Relaxed structures: In5Al3As8

One point defect at a time was put into In5Al3As8: As vacancy (site 3 of 8); As vacancy (site 7 of 8); In vacancy (site 2 of 5). The perfect cell has 32 atoms. Its lattice was held, and the atoms relaxed.

In5Al3As8 (Cm), relaxed in r2SCAN:
{"group": "Cm", "cell": {"a": 27.536, "b": 4.2, "c": 7.278, "beta": 95.09}, "sites": [["Al", "2a", 0.0921, 0.5, 0.5359], ["Al", "2a", 0.2193, 0.5, 0.9024], ["Al", "2a", 0.4703, 0.5, 0.6553], ["As", "2a", 0.0018, 0.5, 0.5195], ["As", "2a", 0.1183, 0, 0.3872], ["As", "2a", 0.1295, 0.5, 0.8586], ["As", "2a", 0.2457, 0.5, 0.2361], ["As", "2a", 0.2486, 0, 0.7616], ["As", "2a", 0.3759, 0, 0.1277], ["As", "2a", 0.3803, 0.5, 0.6235], ["As", "2a", 0.4999, 0.5, 0.9841], ["In", "2a", 0.0956, 0, 0.0251], ["In", "2a", 0.2145, 0, 0.4092], ["In", "2a", 0.3417, 0.5, 0.2815], ["In", "2a", 0.3451, 0, 0.7799], ["In", "2a", 0.4713, 0, 0.1623]]}

A neutral As vacancy (site 3 of 8) in In5Al3As8 (Cm), 32-atom cell, relaxed in r2SCAN:
31
Lattice="-0.6431 4.2 7.2493 0.6431 4.2 -7.2493 -13.7678 -2.1 0.0051" pbc="T T T"
Al -12.54 2.092 -4.796
As -10.077 2.132 -4.465
Al -2.22 2.088 -3.907
In -5.674 4.198 -2.923
As -3.025 4.207 -2.836
In -9.44 2.354 -1.838
As -6.73 2.123 -1.679
As -6.846 6.218 -1.682
In -12.351 4.301 -1.275
In -12.865 0.043 -1.153
As -10.256 -0.018 -1.004
In -2.544 -0.032 -0.226
In -2.517 4.253 -0.236
As -13.638 2.266 0.004
As -13.673 6.25 0.048
Al -6.042 2.076 0.697
Al -6.121 6.306 0.687
As -3.551 2.115 0.983
As -3.66 6.298 0.985
In -9.641 -0.021 1.515
As -6.984 0.001 1.745
As -6.967 4.181 1.74
In -9.584 4.173 1.881
Al -13.186 2.127 2.415
As -10.74 2.027 2.745
Al -2.806 2.11 3.366
As -14.063 0.018 3.461
As -0.376 6.299 3.477
In -6.432 4.154 4.369
As -3.732 4.186 4.425
In -10.232 1.775 5.368

A neutral As vacancy (site 3 of 8) in In5Al3As8 (Cm), 32-atom cell, relaxed in PBEsol:
31
Lattice="-0.6378 4.1932 7.2257 0.6378 4.1932 -7.2257 -13.7265 -2.0966 -0.0011" pbc="T T T"
Al -12.513 2.082 -4.79
As -10.051 2.142 -4.462
Al -2.217 2.082 -3.891
In -5.658 4.198 -2.914
As -3.019 4.199 -2.823
In -9.436 2.378 -1.845
As -6.736 2.137 -1.677
As -6.832 6.214 -1.683
In -12.273 4.267 -1.283
In -12.825 0.03 -1.142
As -10.218 -0.015 -1.023
In -2.528 -0.038 -0.23
In -2.502 4.246 -0.233
As -13.588 2.259 -0.005
As -13.619 6.211 0.027
Al -6.021 2.073 0.692
Al -6.103 6.305 0.682
As -3.527 2.108 0.973
As -3.644 6.287 0.979
In -9.616 -0.011 1.493
As -6.966 0.006 1.742
As -6.944 4.179 1.727
In -9.56 4.173 1.863
Al -13.147 2.119 2.406
As -10.7 2.023 2.743
Al -2.799 2.109 3.36
As -14.017 0.012 3.45
As -0.372 6.283 3.479
In -6.437 4.161 4.351
As -3.74 4.182 4.413
In -10.188 1.752 5.362

A neutral As vacancy (site 7 of 8) in In5Al3As8 (Cm), 32-atom cell, relaxed in r2SCAN:
31
Lattice="-0.6431 4.2 7.2493 0.6431 4.2 -7.2493 -13.7678 -2.1 0.0051" pbc="T T T"
As -13.011 2.105 -7.172
Al -12.507 2.106 -4.746
As -10.013 2.106 -4.556
Al -2.235 2.104 -3.842
In -5.969 3.98 -2.854
As -3.222 4.15 -2.789
In -8.582 2.129 -2.259
As -6.648 6.299 -1.72
In -12.768 0.053 -1.217
In -12.767 4.148 -1.198
As -10.122 0.198 -1.082
As -10.123 4.032 -1.056
In -2.538 -0.028 -0.207
In -2.631 4.224 -0.208
As -0.015 4.194 0.097
Al -6.077 6.304 0.671
As -3.595 2.083 1.036
As -3.637 6.314 1.039
Al -6.003 2.089 1.234
In -9.725 0.033 1.477
In -9.716 4.166 1.503
As -7.062 -0.037 1.728
As -7.042 4.229 1.741
Al -13.203 2.092 2.499
As -10.741 2.092 2.746
Al -2.939 2.086 3.441
As -0.418 2.087 3.497
As -0.385 6.31 3.472
In -6.559 4.406 4.411
As -3.816 4.236 4.465
In -9.923 2.11 5.272

A neutral As vacancy (site 7 of 8) in In5Al3As8 (Cm), 32-atom cell, relaxed in PBEsol:
31
Lattice="-0.6378 4.1932 7.2257 0.6378 4.1932 -7.2257 -13.7265 -2.0966 -0.0011" pbc="T T T"
As -12.954 2.1 -7.158
Al -12.466 2.106 -4.726
As -9.973 2.101 -4.523
Al -2.233 2.102 -3.826
In -5.955 3.973 -2.852
As -3.228 4.143 -2.778
In -8.498 2.121 -2.253
As -6.635 6.29 -1.73
In -12.726 0.056 -1.221
In -12.722 4.135 -1.204
As -10.084 0.218 -1.092
As -10.081 4 -1.066
In -2.515 -0.029 -0.206
In -2.626 4.221 -0.207
As -0.015 4.186 0.094
Al -6.065 6.296 0.66
As -3.579 2.078 1.021
As -3.623 6.309 1.033
Al -5.997 2.086 1.198
In -9.709 0.029 1.465
In -9.7 4.159 1.494
As -7.056 -0.042 1.722
As -7.032 4.23 1.734
Al -13.161 2.087 2.49
As -10.703 2.086 2.746
Al -2.947 2.084 3.43
As -0.425 2.084 3.487
As -0.382 6.3 3.461
In -6.543 4.403 4.389
As -3.816 4.233 4.455
In -9.901 2.105 5.27

A neutral In vacancy (site 2 of 5) in In5Al3As8 (Cm), 32-atom cell, spin-polarized, relaxed in r2SCAN:
31
Lattice="-0.6431 4.2 7.2493 0.6431 4.2 -7.2493 -13.7678 -2.1 0.0051" pbc="T T T"
As -13.133 2.109 -7.114
Al -12.472 2.106 -4.731
As -10.007 2.283 -4.61
Al -2.167 2.1 -3.879
In -5.705 4.197 -2.992
As -3.042 4.197 -2.821
In -9.315 2.038 -2.062
As -6.673 2.097 -1.746
As -6.664 6.301 -1.742
In -12.874 4.202 -1.164
In -12.739 -0.002 -1.116
As -10.266 4.2 -0.917
As -10.164 0.002 -0.575
In -2.611 0.003 -0.194
In -2.615 4.194 -0.198
As -13.777 2.092 0.134
Al -6.134 2.134 0.659
Al -6.118 6.265 0.665
As -3.679 2.095 1.016
As -3.656 6.301 1.024
In -9.724 4.202 1.648
As -6.927 -0.002 1.677
As -7.047 4.201 1.715
Al -13.121 2.096 2.521
As -10.654 1.924 2.645
Al -2.844 2.099 3.359
As -0.367 2.097 3.489
As -0.313 6.303 3.533
In -6.303 4.201 4.265
As -3.663 4.202 4.434
In -9.954 2.163 5.193

A neutral In vacancy (site 2 of 5) in In5Al3As8 (Cm), 32-atom cell, spin-polarized, relaxed in PBEsol (doubtful):
31
Lattice="-0.6378 4.1932 7.2257 0.6378 4.1932 -7.2257 -13.7265 -2.0966 -0.0011" pbc="T T T"
As -13.072 2.102 -7.089
Al -12.388 2.11 -4.71
As -9.91 2.356 -4.633
Al -2.138 2.106 -3.864
In -5.736 4.19 -3.108
As -3.063 4.189 -2.822
In -9.282 2 -2.059
As -6.644 2.108 -1.76
As -6.635 6.274 -1.755
In -12.82 4.183 -1.156
In -12.659 0.003 -1.086
As -10.213 4.188 -0.907
As -10.068 0 -0.434
In -2.595 0.01 -0.196
In -2.649 4.183 -0.203
As -0.021 4.176 0.134
Al -6.164 2.065 0.671
Al -6.134 6.325 0.677
As -3.682 2.079 1.013
As -3.644 6.306 1.021
As -7.208 -0.004 1.607
In -9.692 4.195 1.678
As -7.014 4.197 1.684
Al -13.043 2.093 2.514
As -10.563 1.844 2.592
Al -2.832 2.093 3.35
As -0.345 2.093 3.484
As -13.986 4.203 3.543
In -6.292 4.194 4.234
As -3.645 4.201 4.418
In -9.917 2.189 5.169
